Relaxed structures: NaYSSe

In NaYSSe, one Se atom in 7 was replaced by P or I. All runs used one cell of 28 atoms, in which the atoms and the lattice relaxed.

P substituting for Se in NaYSSe (R3m), 1 in 7, spin-polarized, relaxed in r2SCAN:
{"group": "R3", "cell": {"a": 10.677, "c": 20.447}, "sites": [["Na", "3a", 0, 0, 0.2864], ["Na", "9b", 0.048, 0.2385, 0.9533], ["Na", "9b", 0.1463, 0.7128, 0.2865], ["P", "3a", 0, 0, 0.5269], ["S", "3a", 0, 0, 0.0422], ["S", "9b", 0.0466, 0.2379, 0.7092], ["S", "9b", 0.1409, 0.7142, 0.041], ["Se", "9b", 0.0495, 0.2396, 0.1951], ["Se", "9b", 0.1428, 0.7155, 0.5285], ["Y", "3a", 0, 0, 0.781], ["Y", "9b", 0.0467, 0.2343, 0.447], ["Y", "9b", 0.1431, 0.715, 0.7808]]}

P substituting for Se in NaYSSe (R3m), 1 in 7, spin-polarized, relaxed in PBEsol:
{"group": "R3", "cell": {"a": 10.554, "c": 20.363}, "sites": [["Na", "3a", 0, 0, 0.2871], ["Na", "9b", 0.0481, 0.2389, 0.9537], ["Na", "9b", 0.1476, 0.7124, 0.286], ["P", "3a", 0, 0, 0.5259], ["S", "3a", 0, 0, 0.0423], ["S", "9b", 0.0462, 0.238, 0.7095], ["S", "9b", 0.1404, 0.714, 0.0412], ["Se", "9b", 0.0494, 0.239, 0.1951], ["Se", "9b", 0.143, 0.7152, 0.5285], ["Y", "3a", 0, 0, 0.7804], ["Y", "9b", 0.0463, 0.2332, 0.4473], ["Y", "9b", 0.1431, 0.7152, 0.7804]]}

I substituting for Se in NaYSSe (R3m), 1 in 7, relaxed in r2SCAN:
{"group": "R3", "cell": {"a": 10.73, "c": 20.497}, "sites": [["I", "3a", 0, 0, 0.5383], ["Na", "3a", 0, 0, 0.2865], ["Na", "9b", 0.046, 0.2349, 0.9525], ["Na", "9b", 0.1252, 0.7184, 0.2907], ["S", "3a", 0, 0, 0.0412], ["S", "9b", 0.0519, 0.2379, 0.7058], ["S", "9b", 0.1471, 0.7155, 0.0431], ["Se", "9b", 0.0463, 0.239, 0.1947], ["Se", "9b", 0.143, 0.7154, 0.5274], ["Y", "3a", 0, 0, 0.7805], ["Y", "9b", 0.0507, 0.2526, 0.4431], ["Y", "9b", 0.142, 0.7114, 0.7809]]}

I substituting for Se in NaYSSe (R3m), 1 in 7, relaxed in PBEsol:
{"group": "R3", "cell": {"a": 10.608, "c": 20.398}, "sites": [["I", "3a", 0, 0, 0.1769], ["Na", "3a", 0, 0, 0.4277], ["Na", "9b", 0.0522, 0.7926, 0.09], ["Na", "9b", 0.1445, 0.4315, 0.4282], ["S", "3a", 0, 0, 0.6729], ["S", "9b", 0.049, 0.8141, 0.3377], ["S", "9b", 0.1477, 0.429, 0.6752], ["Se", "9b", 0.0488, 0.8097, 0.8537], ["Se", "9b", 0.1405, 0.4276, 0.1865], ["Y", "3a", 0, 0, 0.934], ["Y", "9b", 0.0447, 0.8085, 0.6002], ["Y", "9b", 0.1317, 0.4141, 0.9379]]}
